Relaxed structures: FeTaS4

One point defect at a time was put into FeTaS4: S vacancy (next to 3 Ta); Fe vacancy. The perfect cell has 24 atoms. Its lattice was held, and the atoms relaxed.

FeTaS4 (P-6m2), spin-polarized, relaxed in PBE+D3(BJ) (GPAW):
{"group": "P-6m2", "cell": {"a": 3.238, "c": 11.453}, "sites": [["Fe", "1d", "1/3", "2/3", 0.5], ["S", "2h", "1/3", "2/3", 0.1389], ["S", "2i", "2/3", "1/3", 0.3846], ["Ta", "1e", "2/3", "1/3", 0]]}

A neutral S vacancy (next to 3 Ta) in FeTaS4 (P-6m2), 24-atom cell, spin-polarized, relaxed in PBE+D3(BJ) (GPAW):
{"group": "P3m1", "cell": {"a": 6.475, "c": 11.453}, "sites": [["Fe", "1a", 0, 0, 0.4996], ["Fe", "3d", 0.003, 0.5015, 0.5005], ["S", "1a", 0, 0, 0.8863], ["S", "1c", "2/3", "1/3", 0.3869], ["S", "1c", "2/3", "1/3", 0.6138], ["S", "3d", 0.0001, 0.5001, 0.8548], ["S", "3d", 0.1656, 0.3311, 0.6157], ["S", "3d", 0.1666, 0.3332, 0.3849], ["S", "3d", 0.5022, 0.0044, 0.1398], ["Ta", "1c", "2/3", "1/3", 0.9967], ["Ta", "3d", 0.1807, 0.3614, 0.997]]}

A neutral Fe vacancy in FeTaS4 (P-6m2), 24-atom cell, spin-polarized, relaxed in PBE+D3(BJ) (GPAW):
{"group": "P-6m2", "cell": {"a": 6.475, "c": 11.453}, "sites": [["Fe", "3k", 0.5283, 0.0567, 0.5], ["S", "2g", 0, 0, 0.1388], ["S", "2i", "2/3", "1/3", 0.3676], ["S", "6n", 0.1622, 0.3245, 0.4113], ["S", "6n", 0.5, 0, 0.1389], ["Ta", "1e", "2/3", "1/3", 0], ["Ta", "3j", 0.167, 0.3339, 0]]}
